Relaxed structures: Cu3Nb2O8

In Cu3Nb2O8, a fraction x of the Nb atoms was replaced by Ta. Every composition used one cell of 13 atoms with 2 of these sites, and the atoms and the lattice relaxed.

Cu3Nb2O8 (P-1), spin-polarized, not the ground state, relaxed in HSE06:
{"group": "P-1", "cell": {"a": 5.188, "b": 5.453, "c": 6.085, "alpha": 73.24, "beta": 82.45, "gamma": 66.47}, "sites": [["Cu", "1a", 0, 0, 0], ["Cu", "2i", 0.4596, 0.0725, 0.2381], ["Nb", "2i", 0.2214, 0.5394, 0.653], ["O", "2i", 0.1665, 0.3145, 0.3991], ["O", "2i", 0.2405, 0.2011, 0.8944], ["O", "2i", 0.263, 0.7411, 0.8316], ["O", "2i", 0.366, 0.7365, 0.375]]}

Cu3TaNbO8 (P1), spin-polarized, not the ground state, relaxed in HSE06:
13
Lattice="5.1972 -0.0022 -0.0415 2.1614 4.9944 -0.0144 0.8301 1.515 5.8242" pbc="T T T"
Cu 2.164 4.988 -0.014
O 5.76 4.147 0.57
O 4.537 1.546 0.95
Cu 2.747 0.729 1.369
Nb 5.332 2.844 1.98
O 3.812 4.252 2.155
O 1.888 2.195 2.323
O 6.303 4.33 3.453
O 4.375 2.264 3.6
Ta 2.855 3.652 3.774
Cu 5.439 5.772 4.407
O 3.654 4.959 4.823
O 2.428 2.36 5.205

Cu3TaNbO8 (P1), spin-polarized, not the ground state, relaxed in PBEsol:
13
Lattice="5.192 -0.0022 -0.0422 2.1591 4.9721 -0.0282 0.8278 1.4926 5.7587" pbc="T T T"
O 5.755 4.115 0.511
O 4.516 1.503 0.933
Cu 2.748 0.713 1.367
Nb 5.333 2.825 1.957
O 3.797 4.22 2.092
O 1.907 2.178 2.302
O 6.28 4.302 3.394
O 4.382 2.25 3.591
Ta 2.847 3.626 3.717
Cu 5.43 5.748 4.327
O 3.661 4.951 4.761
O 2.418 2.347 5.178
Cu 2.985 6.461 5.73

Cu3TaNbO8 (P1), spin-polarized, not the ground state, relaxed in r2SCAN:
13
Lattice="5.1911 0.0145 -0.0559 2.175 5.0003 -0.0139 0.8174 1.5249 5.7747" pbc="T T T"
O 5.766 4.155 0.528
O 4.51 1.543 0.923
Cu 2.744 0.726 1.356
Nb 5.33 2.849 1.95
O 3.796 4.265 2.105
O 1.902 2.191 2.314
O 6.293 4.369 3.402
O 4.386 2.285 3.594
Ta 2.855 3.678 3.741
Cu 5.437 5.809 4.356
O 3.669 4.988 4.785
O 2.413 2.386 5.178
Cu 2.992 6.52 5.759

Cu3Ta2O8 (P-1), spin-polarized, not the ground state, relaxed in PBEsol:
{"group": "P-1", "cell": {"a": 5.199, "b": 5.411, "c": 6.005, "alpha": 74.24, "beta": 82.68, "gamma": 66.72}, "sites": [["Cu", "1a", 0, 0, 0], ["Cu", "2i", 0.4613, 0.0731, 0.24], ["O", "2i", 0.1709, 0.3174, 0.402], ["O", "2i", 0.239, 0.2018, 0.9025], ["O", "2i", 0.2612, 0.7464, 0.8317], ["O", "2i", 0.367, 0.737, 0.3713], ["Ta", "2i", 0.2237, 0.531, 0.6505]]}

Cu3Ta2O8 (P-1), spin-polarized, not the ground state, relaxed in r2SCAN:
{"group": "P-1", "cell": {"a": 5.197, "b": 5.441, "c": 6.021, "alpha": 73.93, "beta": 82.9, "gamma": 66.5}, "sites": [["Cu", "1a", 0, 0, 0], ["Cu", "2i", 0.4612, 0.0735, 0.2384], ["O", "2i", 0.1706, 0.3151, 0.4023], ["O", "2i", 0.2393, 0.2022, 0.8998], ["O", "2i", 0.2633, 0.7431, 0.8325], ["O", "2i", 0.3652, 0.7377, 0.3714], ["Ta", "2i", 0.2239, 0.5329, 0.6517]]}
